Relaxed structures: CrPt5

Biaxial strain was applied to CrPt5 in the (001) plane. Positive strain is tensile. The atoms and the rest of the lattice relaxed, so that the only stress is the imposed one.

CrPt5 (P4/mmm), spin-polarized, relaxed in vdW-DF2 (VASP):
{"group": "P4/mmm", "cell": {"a": 2.831, "c": 12.372}, "sites": [["Cr", "1a", 0, 0, 0], ["Pt", "1d", 0.5, 0.5, 0.5], ["Pt", "2g", 0, 0, 0.3264], ["Pt", "2h", 0.5, 0.5, 0.1466]]}

CrPt5 (P4/mmm), spin-polarized, relaxed in WC (GPAW):
{"group": "P4/mmm", "cell": {"a": 2.717, "c": 11.811}, "sites": [["Cr", "1a", 0, 0, 0], ["Pt", "1d", 0.5, 0.5, 0.5], ["Pt", "2g", 0, 0, 0.3274], ["Pt", "2h", 0.5, 0.5, 0.1497]]}

CrPt5 (P4/mmm), -1% biaxial strain in the (001) plane, spin-polarized, relaxed in PBEsol (VASP):
{"group": "P4/mmm", "cell": {"a": 2.68, "c": 11.897}, "sites": [["Cr", "1a", 0, 0, 0], ["Pt", "1d", 0.5, 0.5, 0.5], ["Pt", "2g", 0, 0, 0.3271], ["Pt", "2h", 0.5, 0.5, 0.1497]]}

CrPt5 (P4/mmm), -1% biaxial strain in the (001) plane, spin-polarized, relaxed in vdW-DF2 (VASP) (doubtful):
{"group": "P4/mmm", "cell": {"a": 2.803, "c": 12.505}, "sites": [["Cr", "1a", 0, 0, 0], ["Pt", "1d", 0.5, 0.5, 0.5], ["Pt", "2g", 0, 0, 0.3261], ["Pt", "2h", 0.5, 0.5, 0.1463]]}

CrPt5 (P4/mmm), -0.5% biaxial strain in the (001) plane, spin-polarized, relaxed in PBEsol (VASP):
{"group": "P4/mmm", "cell": {"a": 2.693, "c": 11.834}, "sites": [["Cr", "1a", 0, 0, 0], ["Pt", "1d", 0.5, 0.5, 0.5], ["Pt", "2g", 0, 0, 0.3272], ["Pt", "2h", 0.5, 0.5, 0.1497]]}

CrPt5 (P4/mmm), -0.5% biaxial strain in the (001) plane, spin-polarized, relaxed in vdW-DF2 (VASP) (doubtful):
{"group": "P4/mmm", "cell": {"a": 2.817, "c": 12.438}, "sites": [["Cr", "1a", 0, 0, 0], ["Pt", "1d", 0.5, 0.5, 0.5], ["Pt", "2g", 0, 0, 0.3263], ["Pt", "2h", 0.5, 0.5, 0.1464]]}

CrPt5 (P4/mmm), +0.5% biaxial strain in the (001) plane, spin-polarized, relaxed in PBEsol (VASP):
{"group": "P4/mmm", "cell": {"a": 2.72, "c": 11.708}, "sites": [["Cr", "1a", 0, 0, 0], ["Pt", "1d", 0.5, 0.5, 0.5], ["Pt", "2g", 0, 0, 0.3275], ["Pt", "2h", 0.5, 0.5, 0.1499]]}

CrPt5 (P4/mmm), +0.5% biaxial strain in the (001) plane, spin-polarized, relaxed in vdW-DF2 (VASP):
{"group": "P4/mmm", "cell": {"a": 2.846, "c": 12.303}, "sites": [["Cr", "1a", 0, 0, 0], ["Pt", "1d", 0.5, 0.5, 0.5], ["Pt", "2g", 0, 0, 0.3266], ["Pt", "2h", 0.5, 0.5, 0.1467]]}

CrPt5 (P4/mmm), +1% biaxial strain in the (001) plane, spin-polarized, relaxed in PBEsol (VASP):
{"group": "P4/mmm", "cell": {"a": 2.734, "c": 11.643}, "sites": [["Cr", "1a", 0, 0, 0], ["Pt", "1d", 0.5, 0.5, 0.5], ["Pt", "2g", 0, 0, 0.3277], ["Pt", "2h", 0.5, 0.5, 0.15]]}

CrPt5 (P4/mmm), +1% biaxial strain in the (001) plane, spin-polarized, relaxed in vdW-DF2 (VASP) (doubtful):
{"group": "P4/mmm", "cell": {"a": 2.86, "c": 12.259}, "sites": [["Cr", "1a", 0, 0, 0], ["Pt", "1d", 0.5, 0.5, 0.5], ["Pt", "2g", 0, 0, 0.3271], ["Pt", "2h", 0.5, 0.5, 0.147]]}

CrPt5 (P4/mmm), +1% biaxial strain in the (001) plane, spin-polarized, relaxed in WC (GPAW):
{"group": "P4/mmm", "cell": {"a": 2.744, "c": 11.683}, "sites": [["Cr", "1a", 0, 0, 0], ["Pt", "1d", 0.5, 0.5, 0.5], ["Pt", "2g", 0, 0, 0.3277], ["Pt", "2h", 0.5, 0.5, 0.1499]]}

CrPt5 (P4/mmm), +1% biaxial strain in the (001) plane, other dimensions held, spin-polarized, relaxed in PBEsol (VASP) (doubtful):
{"group": "P4/mmm", "cell": {"a": 2.734, "c": 11.771}, "sites": [["Cr", "1a", 0, 0, 0], ["Pt", "1d", 0.5, 0.5, 0.5], ["Pt", "2g", 0, 0, 0.3276], ["Pt", "2h", 0.5, 0.5, 0.1498]]}

CrPt5 (P4/mmm), +1% biaxial strain in the (001) plane, other dimensions held, spin-polarized, relaxed in vdW-DF2 (VASP) (doubtful):
{"group": "P4/mmm", "cell": {"a": 2.86, "c": 12.371}, "sites": [["Cr", "1a", 0, 0, 0], ["Pt", "1d", 0.5, 0.5, 0.5], ["Pt", "2g", 0, 0, 0.3271], ["Pt", "2h", 0.5, 0.5, 0.1468]]}
